Tetragonal MgMo2Pt3 from first principles

This crystal was derived from MgMo2Rh3 (P4/mmm) by replacing Rh by Pt.

Structure relaxed by r2SCAN in our DFT code. Relaxed separately: the hybrid HSE06 (our DFT code).

Computing times, on virtual CPUs of a shared AMD EPYC server
Method | k-points | One run
r2SCAN (our DFT code) | 13×13×3 | 34 s on 1 CPU
r2SCAN+SOC (our DFT code) | 13×13×3 | 79 s on 1 CPU
MS-B86bl (VASP) | 13×13×3 | not given
HSE06 (our DFT code) | 11×11×3 | 52 s on 4 CPUs
One run is the wall time to compute the 6-atom cell from scratch, at fixed geometry with those k-points, plus any analysis of its bands, orbitals and charges, which differs between methods.

The plasma energy is the unscreened one, from the bands' slopes on the Fermi surface, which was sampled on a fine grid of its own, and not on the k-mesh. It is not the plasmon's energy, which is shifted by transitions between bands. Among metals that have been measured, Drude fits to optical data mostly come within 10% of such values for simple and noble metals. They are up to about 40% lower for transition metals and their compounds, and lower still for strongly correlated ones. The mean over directions is a root mean square. Spin-orbit coupling can matter with Pt: in tests on metals with 5d elements, it lowered the plasma energy by 5% typically and 17% at most. The product ρλ of resistivity and mean free path follows from the Fermi surface alone, which was sampled on a fine grid of its own, and not on the k-mesh. It assumes one mean free path λ for all electrons, and gives neither ρ nor λ by itself. The smaller it is, the less resistivity a thin film's or wire's surfaces add. As a guide to real films it is rough: among metals that have been measured, fits to resistivity against thickness match it for some, and are larger for most, at times tenfold. The mean over directions is a harmonic one. Spin-orbit coupling can matter with Pt: in tests on W and Pt, it raised ρλ by 10 to 25%. HSE06 tends to make a metal's bands too wide and its moments too large, so a GGA is often nearer to measurement.

Formation energy (eV/atom): r2SCAN gives −0.458, HSE06 gives −0.471
Volume per atom (Å³): r2SCAN gives 15.25, HSE06 gives 15.08
Drude plasma energy (mean over directions), in eV: r2SCAN gives 5.41
Resistivity times mean free path, ρλ (mean over directions), in 10⁻¹⁶ Ω m²: r2SCAN gives 10.16

It has no band gap in r2SCAN, and the states at the Fermi level are mainly Mo d and Pt d. It has none in HSE06 either.

At 0 K, PBEsol in our DFT code finds no imaginary vibration in a supercell of 300 atoms, though the machine-learned potential SevenNet-l3i5 finds it unstable, with imaginary vibration in a supercell of 24 atoms (down to 56i cm⁻¹).

The crystal is tetragonal (P4/mmm). Its primitive cell in POSCAR format:
MgMo2Pt3
1.0
2.7623 0 0
0 2.7623 0
0 0 11.9912
Mg Mo Pt
1 2 3
Direct
0 0 0
0 0 0.3292
0 0 0.6708
0.5 0.5 0.5
0.5 0.5 0.1679
0.5 0.5 0.8321